Hexagonal NbTi2C2Si from first principles

This crystal was modelled from TaTi2C2Si (P-6m2; itself made from Ti3C2Si by substitution) by replacing Ta by Nb.

We optimised the atoms and lattice with plane-wave r2SCAN in VASP, keeping the symmetry. For comparison we relaxed it with LDA (GPAW) and the machine-learned potential PET-OMat-S.

Computing times, on virtual CPUs of a shared server
Method | k-points | One run
r2SCAN (VASP) | 12×12×2 | not given
r2SCAN (GPAW) | 12×12×2 | 2.7 min on 8 CPUs
LDA (GPAW) | 12×12×2 | 1.8 min on 6 CPUs
LAK (VASP) | 12×12×2 | not given
PET-OMat-S | n/a | under 1 s on 1 CPU
One run is the wall time to compute the 12-atom cell from scratch, at fixed geometry with those k-points, plus any analysis of its bands, orbitals and charges, which differs between methods.

The density of states is a broadened average over interpolated bands, and can be 20% or more from the value at the Fermi level itself. The formation energy's elemental references include diamond-cubic C. A review of the runs doubts the density of states, as the average over energy may be far from the value at the Fermi level itself, and can even change the other way.

data_NbTi2C2Si
_symmetry_space_group_name_H-M 'P-6m2'
_symmetry_Int_Tables_number 187
_cell_length_a 3.107
_cell_length_b 3.107
_cell_length_c 17.691
_cell_angle_alpha 90
_cell_angle_beta 90
_cell_angle_gamma 120
loop_
_atom_site_label
_atom_site_fract_x
_atom_site_fract_y
_atom_site_fract_z
C1 0.3333 0.6667 0.1755
C2 0.6667 0.3333 0.3186
Si1 0 0 0.5
Si2 0 0 0
Ti1 0.6667 0.3333 0.1134
Ti2 0 0 0.2486
Nb1 0.3333 0.6667 0.3881

At 0 K, PET-OMat-S finds no imaginary vibration in a supercell of 48 atoms.

Formation energy (eV/atom): r2SCAN gives −0.870, LDA gives −0.840, PET-OMat-S gives −0.775
Volume per atom (Å³): r2SCAN gives 12.32, LDA gives 11.80, PET-OMat-S gives 12.46
Bulk modulus (GPa): PET-OMat-S gives 196
Density of states within 0.4 eV of E_F (states/eV per atom): r2SCAN gives 0.37, LDA gives 0.37

It has no band gap in r2SCAN, and the states at the Fermi level are mainly Ti d and Nb d.